Crystal record: CoSb2 (I4/mcm)

This crystal was derived from FeBi2 (I4/mcm) by replacing Bi by Sb, then replacing Fe by Co.

Structure relaxed by r2SCAN in our DFT code. Relaxed separately: the hybrid HSE06 (our DFT code), PBEsol (our DFT code) and the machine-learned potential MACE-MPA-0.

Computing times, on virtual CPUs of a shared AMD EPYC server
Method | k-points | One run
r2SCAN (our DFT code) | 9×9×9 | 44 s on 1 CPU
r2SCAN (VASP) | 9×9×9 | not given
PBEsol (our DFT code) | 9×9×9 | 34 s on 1 CPU
MS-B86bl (VASP) | 9×9×9 | not given
r2SCAN+rVV10 (our DFT code) | 9×9×9 | 35 s on 1 CPU
HSE06 (our DFT code) | 7×7×7 | 58 s on 6 CPUs
HISS (our DFT code) | 7×7×7 | 44 s on 6 CPUs
MACE-MPA-0 | n/a | under 1 s on 1 CPU
PBEsol+DMFT (w2dynamics) | 8×8×8 | not given
One run is the wall time to compute the 6-atom cell from scratch, at fixed geometry with those k-points, plus any analysis of its bands, orbitals and charges, which differs between methods. DMFT's k-points and times are for primitive cells, which can have fewer atoms, and one run covers its bands and all the iterations of its loop.

A machine-learned potential finds that this structure, once disturbed, distorts and gains at least 90 meV per atom. The properties listed below are for a state with no moment on Co. HSE06 tends to make a metal's bands too wide and its moments too large, so a GGA is often nearer to measurement. The density of states is a broadened average over interpolated bands, and can be 20% or more from the value at the Fermi level itself.

{"space_group": "I4/mcm (No. 140)", "abc_angstrom": [6.337, 6.337, 5.72], "angles": [90, 90, 90], "sites": [["Co", "4a", 0, 0, 0.25], ["Sb", "8h", 0.3309, 0.1691, 0]]}

Property | r2SCAN | HSE06 | PBEsol | MACE-MPA-0
Formation energy (eV/atom) | 0.312 | 0.387 | 0.073 | 0.071
Volume per atom (Å³) | 19.14 | 18.65 | 18.70 | 19.59
Bulk modulus (GPa) | n/a | n/a | n/a | 110
Density of states at E_F (states/eV per atom) | 0.84 | 0.68 | 0.85 | n/a
Highest phonon at Γ (cm⁻¹) | 160 | n/a | 168 | 147

It has no band gap in r2SCAN, and the states at the Fermi level are mainly Co d. It has none in HSE06 or HISS either. BLYP in the program VASP disagrees on the volume per atom, giving 21.27 Å³. Dynamical mean-field theory (PBEsol+DMFT in w2dynamics; U = 7.3 eV and J = 0.88 eV on Co d; a static U of 2 eV on Sb p) describes the paramagnet at 600 K. Such results depend on U and J, and some true Mott insulators stay metals. The paramagnet is a Fermi liquid. It has a mass enhancement of 1.4 and no large unscreened d moment.

A sample of this composition has been made, with a cell that fits P21/c (quoted by Tan et al., 2018).

At 0 K, r2SCAN finds no imaginary vibration at the zone centre, though PBEsol finds almost no stiffness against one strain. In r2SCAN it is unstable against its elements.